Crystal record: NbW3Se8 (Pmm2)

The starting structure is that of WSe2 (P6_3/mmc), with 1/4 of the W replaced by Nb in one ordered arrangement.

We optimised the atoms and lattice with plane-wave PBE+D3(BJ) in VASP, keeping the symmetry.

Computing times, on virtual CPUs of a shared server
Method | k-points | One run
PBE+D3(BJ) (VASP) | 10×3×6 | 4.9 min on 2 CPUs
r2SCAN (VASP) | 10×3×6 | 4.7 min on 6 CPUs
One run is the wall time to compute the 12-atom cell from scratch, at fixed geometry with those k-points, plus any analysis of its bands, orbitals and charges, which differs between methods.

The density of states is a broadened average over interpolated bands, and can be 20% or more from the value at the Fermi level itself. The orbitals' densities at the program's own Fermi level add up to more than the PBE+D3(BJ) density of states. Two such values in three are over 10% too low, and some by half.

Property | PBE+D3(BJ)
Formation energy (eV/atom) | −0.624
Volume per atom (Å³) | 20.10
Density of states within 0.4 eV of E_F (states/eV per atom) | 0.26

It has no band gap in PBE+D3(BJ), and the states at the Fermi level are mainly W d, Nb d and Se p. The tight-binding model GFN1-xTB disagrees on the volume per atom, giving 18.47 Å³.

The crystal is orthorhombic (Pmm2). Its primitive cell in JSON:
{"lattice_angstrom": [[0.0, 3.317, 0.0], [0.0, 0.0, 12.655], [5.7464, 0.0, 0.0]], "species": ["Se", "Se", "Se", "Se", "Se", "Se", "Se", "Se", "Nb", "W", "W", "W"], "fractional": [[0.5, 0.632, 0.3334], [0.0, 0.1363, 0.1637], [0.5, 0.368, 0.3334], [0.0, 0.8637, 0.1637], [0.0, 0.6321, 0.8333], [0.5, 0.1312, 0.6696], [0.0, 0.3679, 0.8333], [0.5, 0.8688, 0.6696], [0.5, 0.0, 0.3252], [0.0, 0.5, 0.1666], [0.5, 0.5, 0.6668], [0.0, 0.0, 0.8411]]}